Crystal record: Ag2AsOF5 (Imm2)

The starting structure is a calculated one, made by putting other elements into a structure from the Materials Project or the Crystallography Open Database and relaxing it with the learned potential PET-OMat.

Our DFT code relaxed the cell in r2SCAN, with our DFT code's soft PAW datasets, plane waves to 500 eV, Gaussian smearing of 0.02 eV. That geometry also served for G0W0@r2SCAN (VASP). A copy was also relaxed with PBEsol (our DFT code).

Computing times, on virtual CPUs of a shared Intel Xeon server
Method | k-points | One run
r2SCAN (our DFT code) | 6×6×6 | 2.9 min on 1 CPU
PBEsol (our DFT code) | 6×6×6 | 89 s on 1 CPU
r2SCAN+D3(BJ) (our DFT code) | 6×6×6 | 1.8 min on 1 CPU
TM (VASP) | 6×6×6 | not given
HSE06 (VASP) | 3×3×3 | not given
G0W0@r2SCAN (VASP) | 3×3×3 | not given
evGW0@r2SCAN (VASP) | 3×3×3 | not given
One run is the wall time to compute the 9-atom cell from scratch, at fixed geometry with those k-points, plus any analysis of its bands, orbitals and charges, which differs between methods. Semilocal runs correct the energies, forces and stresses of HSE06 (VASP) for a coarse k-mesh, and a single run's time leaves them out.

The G0W0@r2SCAN gap is rough, as its basis and k-mesh aren't fully converged.

data_Ag2AsOF5
_symmetry_space_group_name_H-M 'Imm2'
_symmetry_Int_Tables_number 44
_cell_length_a 6.197
_cell_length_b 7.874
_cell_length_c 6.276
_cell_angle_alpha 90
_cell_angle_beta 90
_cell_angle_gamma 90
loop_
_atom_site_label
_atom_site_fract_x
_atom_site_fract_y
_atom_site_fract_z
O1 0 0 0.8352
F1 0 0 0.2827
F2 0.2908 0 0.542
F3 0 0.224 0.5419
As1 0 0 0.5663
Ag1 0 0.2427 0.0046

Property | r2SCAN | G0W0@r2SCAN | PBEsol
Band gap (eV) | 1.92 | 4.81 | 1.31
Formation energy (eV/atom) | −1.618 | n/a | −1.426
Volume per atom (Å³) | 17.01 | n/a | 17.18
Harmonic-mean electron mass (m_e) | 0.535 | n/a | 0.533
Long-wavelength refractive index | 1.54 | n/a | 1.61

In r2SCAN the gap is direct; the valence edge is mainly Ag d. In VASP, PBEsol gives a band gap of 1.19 eV (while in our DFT code it gives 1.31 eV). The self-consistent evGW0@r2SCAN in the program VASP gives a band gap of 5.14 eV.

At 0 K, r2SCAN finds it unstable, with imaginary vibration at the zone centre (down to 53i cm⁻¹).